Relaxed structures: Ge

Films of Ge with (111) faces were cut to different thicknesses. Hydrogen caps every broken bond. The in-plane lattice was held at the bulk's, and all atoms relaxed.

The (111) surface of Ge (Fd-3m), 19.7 Å film, hydrogen-capped, relaxed in PBEsol (GPAW):
14
Lattice="4.021 0 0 -2.0105 3.4823 0 0 0 33.3606" pbc="T T F"
H 0 0 6.547
Ge 0 0 8.116
Ge 2.011 1.161 8.898
Ge 2.011 1.161 11.35
Ge 0 2.322 12.169
Ge 0 2.322 14.629
Ge 0 0 15.449
Ge 0 0 17.911
Ge 2.011 1.161 18.731
Ge 2.011 1.161 21.191
Ge 0 2.322 22.011
Ge 0 2.322 24.463
Ge 0 0 25.245
H 0 0 26.813
